Relaxed structures: PbGeO3

One point defect at a time was put into PbGeO3: O vacancy (next to 2 Ge); Ne interstitial; H interstitial. The perfect cell has 30 atoms. Its lattice was held, and the atoms relaxed.

A neutral O vacancy (next to 2 Ge) in PbGeO3 (C2/m), 30-atom cell, relaxed in PBEsol (VASP):
29
Lattice="-2.2407 0 7.0659 6.6954 -4.5618 -0.9007 6.6954 4.5618 -0.9007" pbc="T T T"
Pb 11.327 -0.143 -0.199
O 8.441 1.297 -0.098
O 8.485 -1.541 0.127
Pb 4.907 -1.743 0.372
O 6.611 -3.306 0.494
Pb 4.648 1.289 0.46
O 6.277 -0.14 0.997
Ge 8.023 2.9 0.983
Ge 8.096 -0.011 1.127
O 6.059 2.811 1.059
Ge 8.094 -2.862 1.454
O 9.894 -0.013 1.874
O 7.979 1.522 2.406
O 7.927 -1.445 2.62
O 3.218 -1.493 2.692
O 3.255 1.611 2.715
O 1.316 0.181 3.395
Ge 3.095 -2.949 3.994
Ge 3.108 0.056 3.992
O 4.893 -3.018 4.213
O 4.939 0.059 4.151
Ge 3.138 3.144 4.161
O 9.504 0.104 4.348
O 4.943 3.206 4.338
Pb 6.46 1.639 4.523
Pb 6.416 -1.513 4.695
O 2.761 -1.439 5.151
O 2.86 1.602 5.204
Pb -0.878 0.119 6.628

A neutral Ne interstitial in PbGeO3 (C2/m), 30-atom cell, relaxed in PBEsol (VASP):
31
Lattice="-2.2407 0 7.0659 6.6954 -4.5618 -0.9007 6.6954 4.5618 -0.9007" pbc="T T T"
Ne 10.416 0 -0.718
O 8.412 -1.501 -0.05
O 8.412 1.501 -0.05
Pb 4.761 -1.642 0.422
Pb 4.761 1.642 0.422
O 6.363 -3.089 0.669
O 6.363 3.089 0.669
O 6.209 0 0.795
O 1.877 0 1.007
Ge 8.117 -2.967 1.102
Ge 8.01 0 1.069
Ge 8.117 2.967 1.102
Pb 12.16 0 1.206
O 9.751 0 1.808
O 7.832 -1.538 2.416
O 7.832 1.538 2.416
O 3.148 -1.568 2.76
O 3.148 1.568 2.76
Ge 9.613 -1.485 3.197
Ge 9.613 1.485 3.197
O 1.194 0 3.352
Ge 2.966 0 4.043
O 9.234 0 4.242
O 4.776 0 4.251
O 4.749 -3.081 4.36
O 4.749 3.081 4.36
Pb 6.302 -1.534 4.612
Pb 6.302 1.534 4.612
O 2.608 -1.513 5.177
O 2.608 1.513 5.177
Pb -0.355 0 5.915

A neutral H interstitial in PbGeO3 (C2/m), 30-atom cell, relaxed in PBEsol (VASP):
31
Lattice="-2.2407 0 7.0659 6.6954 -4.5618 -0.9007 6.6954 4.5618 -0.9007" pbc="T T T"
Pb 11.428 -0.003 -0.383
H 7.282 1.521 -0.346
O 8.218 1.521 -0.018
O 8.322 -1.55 0.123
Pb 4.732 -1.518 0.518
Pb 4.579 1.521 0.644
O 1.626 0.03 1.024
O 6.269 0.027 1.061
O 6.269 3.014 1.061
O 6.24 -3.041 1.181
Ge 8.042 -3.041 1.26
Ge 8.052 -0.092 1.303
O 9.875 0.035 1.761
Ge 1.357 -1.429 2.204
O 8.002 1.521 2.532
O 8.008 -1.513 2.642
O 3.18 -1.556 2.662
O 3.175 1.521 2.762
O 1.312 -0.008 3.543
Ge 3.185 -3.041 4.01
O 4.987 -3.041 4.135
Ge 3.158 0.016 4.118
O 4.97 0.006 4.136
Ge 3.158 3.025 4.118
O 4.97 3.035 4.136
O 9.603 0.018 4.281
Pb 6.614 1.521 4.475
Pb 6.462 -1.514 4.792
O 2.908 -1.538 5.182
O 2.926 1.521 5.279
Pb -0.233 -0.007 5.693
